Crystal record: CdBeTiSe4 (I-4)

CdBeTiSe4 was built from CdZnSnSe4 (I-4) by replacing Sn by Ti, then replacing Zn by Cu, then replacing Cu by Be.

Structure relaxed by r2SCAN in the program VASP. Relaxed separately: PBEsol (VASP), the machine-learned potential PET-MAD-S 1.6 and LDA (GPAW).

Computing times, on virtual CPUs of a shared Intel Xeon server
Method | k-points | One run
r2SCAN (VASP) | 10×10×10 | not given
PBEsol (VASP) | 10×10×10 | not given
LDA (GPAW) | 10×10×10 | 2.5 min on 6 CPUs
SCAN (GPAW) | 10×10×10 | 9.5 min on 8 CPUs
PET-MAD-S 1.6 | n/a | under 1 s on 1 CPU
PBEsol+DMFT (w2dynamics) | 6×6×6 | not given
One run is the wall time to compute the 7-atom cell from scratch, at fixed geometry with those k-points, plus any analysis of its bands, orbitals and charges, which differs between methods. DMFT's k-points and times are for primitive cells, which can have fewer atoms, and one run covers its bands and all the iterations of its loop.

Optical values are for the mean permittivity over polarisations, from direct transitions, broadened by 0.1 eV or more, and lack excitons, local fields and phonons. They have a k-mesh of their own (16×16×16), which can leave them a few per cent off. The onset of absorption is not the band gap. In tests on known crystals, it was typically 23% too low in PBEsol and 8% too low in r2SCAN. In tests on transparent crystals, the index at 589 nm was typically 11% too high in PBEsol and 6% too high in r2SCAN. In tests on known crystals, the index and extinction at 193 nm were typically 0.1 off, and at times 0.6. A method whose gap is too narrow can find absorption in a crystal that is really transparent at that wavelength.

The crystal is tetragonal (I-4). Its primitive cell in extended XYZ format, in Å:
7
Lattice="-2.8963 2.8963 5.3224 2.8963 -2.8963 5.3224 2.8963 2.8963 -5.3224" pbc="T T T"
Be 2.896 0 2.661
Se 4.13 1.457 1.473
Se 1.457 1.663 -1.473
Se -1.234 1.439 6.796
Se 1.439 1.234 3.849
Cd 0 0 0
Ti 0 0 5.322

Ti has 4 Se at 2.40 Å; Be has 4 Se at 2.25 Å; Cd has 4 Se at 2.66 Å.

At 0 K, PET-MAD-S 1.6 finds no imaginary vibration in a supercell of 56 atoms.

Property | r2SCAN | PBEsol | PET-MAD-S 1.6 | LDA
Band gap (eV) | 1.60 | 1.28 | n/a | 1.28
Formation energy (eV/atom) | −0.894 | −0.691 | −0.906 | −0.687
Volume per atom (Å³) | 25.51 | 24.52 | 25.43 | 23.37
Onset of strong absorption (10 per μm), in eV | 2.18 | 1.86 | n/a | n/a
Reflectance at 589 nm (%) | 32.6 | 37.8 | n/a | n/a
Refractive index at 589 nm | 3.64 | 3.83 | n/a | n/a
Extinction coefficient at 193 nm | 0.99 | 1.79 | n/a | n/a
Bulk modulus (GPa) | n/a | n/a | 34 | n/a
Harmonic-mean electron mass (m_e) | n/a | 0.640 | n/a | n/a

In r2SCAN the gap is indirect; the valence edge is mainly Se p; the conduction edge is mainly Ti d. Dynamical mean-field theory (PBEsol+DMFT in w2dynamics; U = 3.7 eV and J = 0.57 eV on Ti d; a static U of 3 eV on Se p) describes the paramagnet at 600 K. Such results depend on U and J, and a gap is typically 0.6 eV off. The paramagnet is an insulator, whose states are 10% Ti d just below the gap and 79% just above. It has a gap of about 1.6 eV and no large unscreened d moment.